Relaxed structures: HfZr3O8

Shear strain was applied to HfZr3O8 between [001] and [010]. The strain is the decrease of the right angle between them, in hundredths of a radian. Indices refer to the conventional cell of the ordered crystal (Amm2). On the tetragonal axes of the simpler crystal in which Zr and Hf aren't told apart, [001] is of the type <001> and [010] is of the type <100>. Only the atoms relaxed in the strained cells.

HfZr3O8 (Amm2), +1.8% shear strain between [001] and [010], relaxed in PBEsol (VASP):
{"group": "Pm", "cell": {"a": 6.229, "b": 3.579, "c": 6.335, "beta": 110.56}, "sites": [["Hf", "1b", 0.0037, 0.5, 0.0026], ["O", "1a", 0.0989, 0, 0.8999], ["O", "1a", 0.3518, 0, 0.649], ["O", "1a", 0.6009, 0, 0.3976], ["O", "1a", 0.8524, 0, 0.1483], ["O", "1b", 0.148, 0.5, 0.3493], ["O", "1b", 0.3952, 0.5, 0.0986], ["O", "1b", 0.6511, 0.5, 0.8524], ["O", "1b", 0.9003, 0.5, 0.6035], ["Zr", "1a", 0.4979, 0, 0.9979], ["Zr", "1a", 0.9972, 0, 0.4971], ["Zr", "1b", 0.5026, 0.5, 0.5039]]}

HfZr3O8 (Amm2), +3.6% shear strain between [001] and [010], relaxed in PBEsol (VASP):
{"group": "Pm", "cell": {"a": 6.176, "b": 3.579, "c": 6.388, "beta": 110.57}, "sites": [["Hf", "1b", 0.0067, 0.5, 0.0061], ["O", "1a", 0.0981, 0, 0.8999], ["O", "1a", 0.3521, 0, 0.6493], ["O", "1a", 0.6, 0, 0.3974], ["O", "1a", 0.8526, 0, 0.1486], ["O", "1b", 0.1482, 0.5, 0.3494], ["O", "1b", 0.3951, 0.5, 0.0978], ["O", "1b", 0.6513, 0.5, 0.8526], ["O", "1b", 0.9001, 0.5, 0.6024], ["Zr", "1a", 0.4953, 0, 0.9951], ["Zr", "1a", 0.9948, 0, 0.4943], ["Zr", "1b", 0.5056, 0.5, 0.5073]]}

HfZr3O8 (Amm2), +5.4% shear strain between [001] and [010], relaxed in PBEsol (VASP):
{"group": "Pm", "cell": {"a": 6.123, "b": 3.579, "c": 6.441, "beta": 110.59}, "sites": [["Hf", "1b", 0.0093, 0.5, 0.0095], ["O", "1a", 0.0973, 0, 0.9004], ["O", "1a", 0.3522, 0, 0.6495], ["O", "1a", 0.5991, 0, 0.3977], ["O", "1a", 0.8527, 0, 0.1488], ["O", "1b", 0.1484, 0.5, 0.3494], ["O", "1b", 0.3956, 0.5, 0.097], ["O", "1b", 0.6515, 0.5, 0.8526], ["O", "1b", 0.9005, 0.5, 0.6013], ["Zr", "1a", 0.4927, 0, 0.9921], ["Zr", "1a", 0.9923, 0, 0.4911], ["Zr", "1b", 0.5084, 0.5, 0.5105]]}
